Crystal record: B7N3P3As (Imm2)

B7N3P3As was modelled from Ga7N3P3As (Imm2; itself made from GaP by substitution) by replacing Ga by B.

How was it computed?
The geometry is from r2SCAN (VASP, 520 eV cutoff) under symmetry constraints. Single-point runs followed with the hybrid HSE06 (VASP). Values from PBEsol (VASP) follow a separate relaxation.

Computing times, on virtual CPUs of a shared AMD EPYC server
Method | k-points | One run
r2SCAN (VASP) | 8×8×8 | 2.5 min on 6 CPUs
PBEsol (VASP) | 8×8×8 | 3 min on 2 CPUs
HSE06 (VASP) | 4×4×4 | 15 min on 16 CPUs
One run is the wall time to compute the 14-atom cell from scratch, at fixed geometry with those k-points, plus any analysis of its bands, orbitals and charges, which differs between methods.

The formation energy's elemental references include orthorhombic P.

Where are the atoms?
The crystal is orthorhombic (Imm2). Its primitive cell in extended XYZ format, in Å:
14
Lattice="0 -2.9746 0 -2.9825 0 0 1.4912 -1.4873 -14.6831" pbc="T T T"
N 0 -1.487 -9.686
N 0 -1.487 -13.781
N 0 -1.487 -0.739
P -1.491 -2.975 -2.791
P 0 -1.487 -5.119
P -1.491 -2.975 -11.733
B -1.491 -1.487 -14.604
B -1.491 -1.487 -1.604
B 0 -2.975 -3.95
B -1.491 -1.487 -6.264
B 0 -2.975 -8.841
B -1.491 -1.487 -10.55
B 0 -2.975 -12.917
As -1.491 -2.975 -7.544

What is known of its stability?
At 0 K, the machine-learned potential PET-OMAD-S finds no imaginary vibration in a supercell of 56 atoms.

What does the calculation predict?
Property | r2SCAN | HSE06 | PBEsol
Band gap (eV) | 0.56 | 1.20 | 0.15
Formation energy (eV/atom) | −0.283 | n/a | −0.287
Volume per atom (Å³) | 9.30 | n/a | 9.22
Harmonic-mean electron mass (m_e) | 0.300 | n/a | n/a
Harmonic-mean hole mass (m_e) | 0.32 | n/a | n/a

In r2SCAN the gap is direct; the valence edge is mainly B p, As p and P p; the conduction edge is mainly B p and N s.